Crystal record: Cd2SnSeS3 (Cm)

Cd2SnSeS3 was built from Cd2SnSe4 (I-42m) by replacing 75% of the Se by S in an ordered pattern.

Our DFT code relaxed the cell in r2SCAN, with our DFT code's soft PAW datasets, plane waves to 500 eV, Gaussian smearing of 0.02 eV. That geometry also served for the hybrid HSE06 (our DFT code). A copy was also relaxed with PBEsol (our DFT code).

Computing times, on virtual CPUs of a shared AMD EPYC server
Method | k-points | One run
r2SCAN (our DFT code) | 6×6×6 | 2.2 min on 1 CPU
PBEsol (our DFT code) | 6×6×6 | 1.7 min on 1 CPU
TASK (VASP) | 6×6×6 | not given
HSE06 (our DFT code) | 3×3×3 | 59 s on 1 CPU
One run is the wall time to compute the 7-atom cell from scratch, at fixed geometry with those k-points, plus any analysis of its bands, orbitals and charges, which differs between methods.

The formation energy's elemental references include the S8 molecule.

Property | r2SCAN | HSE06 | PBEsol
Band gap (eV) | 1.92 | 2.46 | 1.34
Formation energy (eV/atom) | −0.648 | n/a | −0.496
Volume per atom (Å³) | 27.60 | n/a | 26.50
Mean static permittivity | 8.9 | n/a | 9.7
Bulk modulus (GPa) | n/a | n/a | 27
Harmonic-mean electron mass (m_e) | 0.228 | n/a | 0.184

In r2SCAN the gap is direct; the valence edge is mainly S p and Se p. TASK in the program VASP disagrees on the harmonic-mean electron mass, giving 0.339 m_e.

At 0 K, r2SCAN finds no imaginary vibration at the zone centre.

The crystal is monoclinic (Cm). Its primitive cell in POSCAR format:
Cd2SnSeS3
1.0
-3.0322 2.9754 5.4224
2.9754 -3.0322 5.4224
2.9942 2.9942 -5.4527
S Se Cd Sn
3 1 2 1
Direct
0.1331 0.6446 0.0065
0.3663 0.3663 0.497
0.6446 0.1331 0.0065
0.8466 0.8466 0.477
0.2559 0.7509 0.5029
0.7509 0.2559 0.5029
0.0027 0.0027 0.0072

Cd has 3 S at 2.54 to 2.56 and 1 Se at 2.65 Å; Sn has 3 S at 2.41 and 1 Se at 2.53 Å.